Relaxed structures: SnGe2SeTe2

In SnGe2SeTe2, one Se atom in 4 was replaced by S, As or Sb. All runs used one cell of 24 atoms, in which the atoms and the lattice relaxed.

SnGe2SeTe2 (P3m1), relaxed in PBEsol (GPAW):
{"group": "P3m1", "cell": {"a": 4.163, "c": 10.532}, "sites": [["Ge", "1a", 0, 0, 0.0048], ["Ge", "1c", "2/3", "1/3", 0.6734], ["Se", "1a", 0, 0, 0.5007], ["Sn", "1b", "1/3", "2/3", 0.3592], ["Te", "1b", "1/3", "2/3", 0.8155], ["Te", "1c", "2/3", "1/3", 0.1463]]}

S substituting for Se in SnGe2SeTe2 (P3m1), 1 in 4, relaxed in PBEsol (GPAW):
{"group": "P3m1", "cell": {"a": 8.306, "c": 10.502}, "sites": [["Ge", "1a", 0, 0, 0.9962], ["Ge", "1b", "1/3", "2/3", 0.3271], ["Ge", "3d", 0.0036, 0.5018, 0.9943], ["Ge", "3d", 0.3338, 0.1669, 0.3287], ["S", "1a", 0, 0, 0.5051], ["Se", "3d", 0.5002, 0.0004, 0.4991], ["Sn", "1c", "2/3", "1/3", 0.6414], ["Sn", "3d", 0.1618, 0.3236, 0.6374], ["Te", "1b", "1/3", "2/3", 0.8494], ["Te", "1c", "2/3", "1/3", 0.187], ["Te", "3d", 0.1665, 0.333, 0.1849], ["Te", "3d", 0.3333, 0.1666, 0.8535]]}

As substituting for Se in SnGe2SeTe2 (P3m1), 1 in 4, relaxed in PBEsol (GPAW):
{"group": "P3m1", "cell": {"a": 8.293, "c": 10.432}, "sites": [["As", "1a", 0, 0, 0.4927], ["Ge", "1a", 0, 0, 0.9939], ["Ge", "1b", "1/3", "2/3", 0.3286], ["Ge", "3d", 0.001, 0.5005, 0.9971], ["Ge", "3d", 0.3262, 0.1631, 0.3313], ["Se", "3d", 0.0006, 0.5003, 0.4996], ["Sn", "1c", "2/3", "1/3", 0.6413], ["Sn", "3d", 0.162, 0.3241, 0.6385], ["Te", "1b", "1/3", "2/3", 0.8516], ["Te", "1c", "2/3", "1/3", 0.1852], ["Te", "3d", 0.1669, 0.3338, 0.1839], ["Te", "3d", 0.3349, 0.1675, 0.8518]]}

Sb substituting for Se in SnGe2SeTe2 (P3m1), 1 in 4, relaxed in PBEsol (GPAW):
{"group": "P3m1", "cell": {"a": 8.333, "c": 10.503}, "sites": [["Ge", "1a", 0, 0, 0.9923], ["Ge", "1b", "1/3", "2/3", 0.3278], ["Ge", "3d", 0.3291, 0.1646, 0.3262], ["Ge", "3d", 0.5016, 0.0032, 0.9979], ["Sb", "1a", 0, 0, 0.4922], ["Se", "3d", 0.0009, 0.5005, 0.5], ["Sn", "1c", "2/3", "1/3", 0.6402], ["Sn", "3d", 0.1699, 0.3398, 0.6441], ["Te", "1b", "1/3", "2/3", 0.8582], ["Te", "1c", "2/3", "1/3", 0.178], ["Te", "3d", 0.1672, 0.3344, 0.1833], ["Te", "3d", 0.3351, 0.1675, 0.8523]]}
